Relaxed structures: Li4MnCo3O8

In Li4MnCo3O8, every Mn atom was replaced by Fe or Ru. Each began in the structure of Li4MnCo3O8, and the atoms and the lattice relaxed within its symmetry.

Li4FeCo3O8 (R-3m), spin-polarized, relaxed in PBE (VASP):
{"group": "R-3m", "cell": {"a": 5.711, "c": 14.009}, "sites": [["Co", "9e", 0, 0.5, 0], ["Fe", "3a", 0, 0, 0], ["Li", "3b", 0, 0, 0.5], ["Li", "9d", 0, 0.5, 0.5], ["O", "6c", 0, 0, 0.2607], ["O", "18h", 0.001, 0.5005, 0.2606]]}
